Relaxed structures: MgI2

Biaxial strain was applied to MgI2 in the (0001) plane. Positive strain is tensile. The atoms and the rest of the lattice relaxed, so that the only stress is the imposed one.

MgI2 (R-3m), -0.8% biaxial strain in the (0001) plane, relaxed in PBE+D3(BJ) (GPAW):
{"group": "R-3m", "cell": {"a": 4.091, "c": 20.638}, "sites": [["I", "6c", 0, 0, 0.2515], ["Mg", "3a", 0, 0, 0]]}

MgI2 (R-3m), -1.6% biaxial strain in the (0001) plane, relaxed in PBE+D3(BJ) (GPAW):
{"group": "R-3m", "cell": {"a": 4.058, "c": 20.723}, "sites": [["I", "6c", 0, 0, 0.2513], ["Mg", "3a", 0, 0, 0]]}

MgI2 (R-3m), -2.4% biaxial strain in the (0001) plane, relaxed in PBE+D3(BJ) (GPAW):
{"group": "R-3m", "cell": {"a": 4.025, "c": 20.808}, "sites": [["I", "6c", 0, 0, 0.2511], ["Mg", "3a", 0, 0, 0]]}

MgI2 (R-3m), -2.4% biaxial strain in the (0001) plane, other dimensions held, relaxed in PBE+D3(BJ) (GPAW):
{"group": "R-3m", "cell": {"a": 4.025, "c": 20.548}, "sites": [["I", "6c", 0, 0, 0.2503], ["Mg", "3a", 0, 0, 0]]}
